Relaxed structures: HfSSe

In HfSSe, one S atom in 12 (site 3 of 3) was replaced by Sb or Te. All runs used one cell of 36 atoms, in which the atoms and the lattice relaxed.

Sb substituting for S (site 3 of 3) in HfSSe (P3m1), 1 in 12, spin-polarized, relaxed in PBE+D3(BJ) (VASP):
{"group": "P3m1", "cell": {"a": 7.323, "c": 17.891}, "sites": [["Hf", "1b", "1/3", "2/3", 0.3353], ["Hf", "1b", "1/3", "2/3", 0.6681], ["Hf", "1b", "1/3", "2/3", 0.991], ["Hf", "3d", 0.3334, 0.1667, 0.3355], ["Hf", "3d", 0.3343, 0.1672, 0.9944], ["Hf", "3d", 0.3377, 0.1689, 0.6622], ["S", "1c", "2/3", "1/3", 0.5833], ["S", "1c", "2/3", "1/3", 0.9155], ["S", "3d", 0.1649, 0.3297, 0.9149], ["S", "3d", 0.1675, 0.3349, 0.5854], ["S", "3d", 0.5003, 0.0007, 0.7455], ["Sb", "1a", 0, 0, 0.7723], ["Se", "1a", 0, 0, 0.0851], ["Se", "1a", 0, 0, 0.4249], ["Se", "1c", "2/3", "1/3", 0.2453], ["Se", "3d", 0.0001, 0.5001, 0.4251], ["Se", "3d", 0.0028, 0.5014, 0.0843], ["Se", "3d", 0.1667, 0.3334, 0.2456]]}

Te substituting for S (site 3 of 3) in HfSSe (P3m1), 1 in 12, relaxed in PBE+D3(BJ) (VASP):
{"group": "P3m1", "cell": {"a": 7.349, "c": 18.0}, "sites": [["Hf", "1b", "1/3", "2/3", 0.3353], ["Hf", "1b", "1/3", "2/3", 0.6652], ["Hf", "1b", "1/3", "2/3", 0.9951], ["Hf", "3d", 0.3333, 0.1666, 0.3356], ["Hf", "3d", 0.3341, 0.1671, 0.9948], ["Hf", "3d", 0.3388, 0.1694, 0.662], ["S", "1c", "2/3", "1/3", 0.5832], ["S", "1c", "2/3", "1/3", 0.9165], ["S", "3d", 0.0002, 0.5001, 0.7425], ["S", "3d", 0.1658, 0.3317, 0.5853], ["S", "3d", 0.1672, 0.3344, 0.9177], ["Se", "1a", 0, 0, 0.0846], ["Se", "1a", 0, 0, 0.4244], ["Se", "1c", "2/3", "1/3", 0.2467], ["Se", "3d", 0.0003, 0.5002, 0.4244], ["Se", "3d", 0.1666, 0.3332, 0.2466], ["Se", "3d", 0.5003, 0.0005, 0.0852], ["Te", "1a", 0, 0, 0.7671]]}
